Relaxed structures: KYSiS4

In KYSiS4, a fraction x of the S atoms was replaced by Se. Every composition used one cell of 14 atoms with 8 of these sites, and the atoms and the lattice relaxed.

KYSiS4 (P21), relaxed in HSE06 (VASP):
{"group": "P2_1", "cell": {"a": 6.408, "b": 6.613, "c": 8.67, "beta": 107.15}, "sites": [["K", "2a", 0.2284, 0.9993, 0.4339], ["S", "2a", 0.0786, 0.4861, 0.3259], ["S", "2a", 0.0788, 0.4278, 0.9337], ["S", "2a", 0.4726, 0.7489, 0.1976], ["S", "2a", 0.4832, 0.7543, 0.7812], ["Si", "2a", 0.2765, 0.4848, 0.1722], ["Y", "2a", 0.2704, 0.0228, 0.9506]]}

KYSiS4 (P21), relaxed in PBEsol (VASP):
{"group": "P2_1", "cell": {"a": 6.324, "b": 6.529, "c": 8.552, "beta": 107.68}, "sites": [["K", "2a", 0.2325, 0.0015, 0.4351], ["S", "2a", 0.0776, 0.4279, 0.9301], ["S", "2a", 0.081, 0.4857, 0.332], ["S", "2a", 0.4757, 0.75, 0.7782], ["S", "2a", 0.4801, 0.7531, 0.203], ["Si", "2a", 0.2792, 0.485, 0.1747], ["Y", "2a", 0.2711, 0.0208, 0.9504]]}

K2Y2Si2SeS7 (P1), relaxed in PBEsol (VASP):
14
Lattice="6.3617 -0.0435 0.039 -0.0451 6.5467 -0.0003 -2.5361 0.0174 8.1842" pbc="T T T"
Y 4.462 3.385 0.442
S 5.65 6.041 0.622
Si 1.307 3.187 1.467
S 2.516 4.925 1.73
S 2.706 1.621 1.832
S -0.389 3.17 2.702
K 0.358 0.009 3.58
K 3.332 3.301 4.58
S 4.148 6.402 5.526
S 1.051 4.891 6.415
S 1.312 1.613 6.577
Si 2.485 6.423 6.805
Se -1.821 2.876 7.491
Y -0.67 0.079 7.791

K2Y2Si2SeS7 (P1), relaxed in r2SCAN (VASP):
14
Lattice="6.4442 -0.0367 0.0569 -0.0381 6.6382 0.0034 -2.5461 0.0194 8.215" pbc="T T T"
Y 4.533 3.443 0.463
S 5.727 6.151 0.624
Si 1.33 3.228 1.484
S 2.531 4.968 1.736
S 2.721 1.664 1.85
S -0.369 3.213 2.709
K 0.37 0.002 3.599
K 3.406 3.338 4.618
S 4.209 6.501 5.571
S 1.121 4.984 6.451
S 1.371 1.616 6.62
Si 2.544 6.517 6.843
Se -1.821 2.935 7.545
Y -0.665 0.097 7.817

KYSiSe2S2 (P21), relaxed in PBEsol (VASP):
{"group": "P2_1", "cell": {"a": 6.446, "b": 6.686, "c": 8.878, "beta": 110.18}, "sites": [["K", "2a", 0.2371, 0.9885, 0.4353], ["S", "2a", 0.0681, 0.425, 0.9355], ["S", "2a", 0.4606, 0.7568, 0.7894], ["Se", "2a", 0.1042, 0.4787, 0.3436], ["Se", "2a", 0.4998, 0.7654, 0.2124], ["Si", "2a", 0.2916, 0.4806, 0.1715], ["Y", "2a", 0.2661, 0.029, 0.9513]]}

KYSiSe2S2 (P21), relaxed in r2SCAN (VASP):
{"group": "P2_1", "cell": {"a": 6.538, "b": 6.779, "c": 8.882, "beta": 109.35}, "sites": [["K", "2a", 0.2364, 0.9906, 0.4351], ["S", "2a", 0.0714, 0.4282, 0.9376], ["S", "2a", 0.4717, 0.7582, 0.7887], ["Se", "2a", 0.098, 0.4791, 0.3419], ["Se", "2a", 0.4915, 0.7595, 0.21], ["Si", "2a", 0.2871, 0.4795, 0.1719], ["Y", "2a", 0.2658, 0.0288, 0.9507]]}

KYSiSe3S (P21), relaxed in PBEsol (VASP):
{"group": "P2_1", "cell": {"a": 6.523, "b": 6.714, "c": 8.854, "beta": 107.9}, "sites": [["K", "2a", 0.2535, 0.0081, 0.4386], ["S", "2a", 0.4809, 0.7488, 0.1925], ["Se", "2a", 0.074, 0.4248, 0.921], ["Se", "2a", 0.0849, 0.4933, 0.3405], ["Se", "2a", 0.4662, 0.7418, 0.7725], ["Si", "2a", 0.2832, 0.4912, 0.1729], ["Y", "2a", 0.2727, 0.016, 0.9499]]}

KYSiSe3S (P21), relaxed in r2SCAN (VASP):
{"group": "P2_1", "cell": {"a": 6.617, "b": 6.808, "c": 8.884, "beta": 107.39}, "sites": [["K", "2a", 0.249, 0.0046, 0.4375], ["S", "2a", 0.4745, 0.7449, 0.1915], ["Se", "2a", 0.0764, 0.4282, 0.9242], ["Se", "2a", 0.0837, 0.4923, 0.339], ["Se", "2a", 0.4731, 0.7453, 0.7732], ["Si", "2a", 0.2819, 0.4907, 0.1736], ["Y", "2a", 0.2716, 0.018, 0.9491]]}

KYSiSe4 (P21), relaxed in PBEsol (VASP):
{"group": "P2_1", "cell": {"a": 6.589, "b": 6.868, "c": 8.892, "beta": 108.09}, "sites": [["K", "2a", 0.2473, 0.0109, 0.4386], ["Se", "2a", 0.0713, 0.4219, 0.9229], ["Se", "2a", 0.0819, 0.4834, 0.3385], ["Se", "2a", 0.4649, 0.7457, 0.776], ["Se", "2a", 0.4885, 0.7574, 0.2065], ["Si", "2a", 0.2814, 0.4843, 0.1741], ["Y", "2a", 0.2694, 0.0204, 0.9497]]}

KYSiSe4 (P21), relaxed in r2SCAN (VASP):
{"group": "P2_1", "cell": {"a": 6.684, "b": 6.963, "c": 8.923, "beta": 107.65}, "sites": [["K", "2a", 0.2432, 0.0083, 0.4379], ["Se", "2a", 0.0738, 0.4254, 0.926], ["Se", "2a", 0.0808, 0.4835, 0.3373], ["Se", "2a", 0.4726, 0.7487, 0.7761], ["Se", "2a", 0.4823, 0.7527, 0.2051], ["Si", "2a", 0.2796, 0.4837, 0.1749], ["Y", "2a", 0.2685, 0.0216, 0.949]]}
